ZrTiV4Si12 (P2)

The starting structure is that of TiMo2Si6 (C222), with Mo replaced by V and half of the Ti replaced by Zr in one ordered arrangement.

Structure relaxed by r2SCAN in the program VASP. Relaxed separately: PBEsol (VASP) and the machine-learned potential MACE-MPA-0.

Computing times, on virtual CPUs of a shared server
Method | k-points | One run
r2SCAN (VASP) | 6×5×4 | not given
r2SCAN (GPAW) | 6×5×4 | 7.7 min on 8 CPUs
PBEsol (VASP) | 6×5×4 | not given
TPSS (Quantum ESPRESSO) | 6×5×4 | not given
MACE-MPA-0 | n/a | under 1 s on 1 CPU
One run is the wall time to compute the 18-atom cell from scratch, at fixed geometry with those k-points, plus any analysis of its bands, orbitals and charges, which differs between methods.

The density of states is a broadened average over interpolated bands, and can be 20% or more from the value at the Fermi level itself. The k-mesh alone can make changes of about 3% in the density of states, so its trend here is hardly resolved.

data_ZrTiV4Si12
_symmetry_space_group_name_H-M 'P2'
_symmetry_Int_Tables_number 3
_cell_length_a 4.643
_cell_length_b 6.44
_cell_length_c 8.093
_cell_angle_alpha 90
_cell_angle_beta 90.46
_cell_angle_gamma 90
loop_
_atom_site_label
_atom_site_fract_x
_atom_site_fract_y
_atom_site_fract_z
Si1 0.0121 0.5009 0.1638
Si2 0.498 0.838 0.1681
Si3 0.2474 0.1633 0.0859
Si4 0.4881 0.4994 0.3208
Si5 0.0023 0.8431 0.3239
Si6 0.2624 0.1555 0.411
Ti1 0.5 0.5003 0
V1 0 0.8349 0
V2 0.751 0.1681 0.2475
V3 0.5 0.8286 0.5
Zr1 0 0.4997 0.5

Method | Formation energy (eV/atom) | Volume per atom (Å³) | Bulk modulus (GPa) | Density of states within 0.4 eV of E_F (states/eV per atom)
r2SCAN | −0.435 | 13.44 | n/a | 0.34
PBEsol | −0.581 | 13.32 | n/a | 0.36
MACE-MPA-0 | −0.471 | 13.47 | 180 | n/a

It has no band gap in r2SCAN, and the states at the Fermi level are mainly V d.

At 0 K, MACE-MPA-0 finds no imaginary vibration in a supercell of 72 atoms.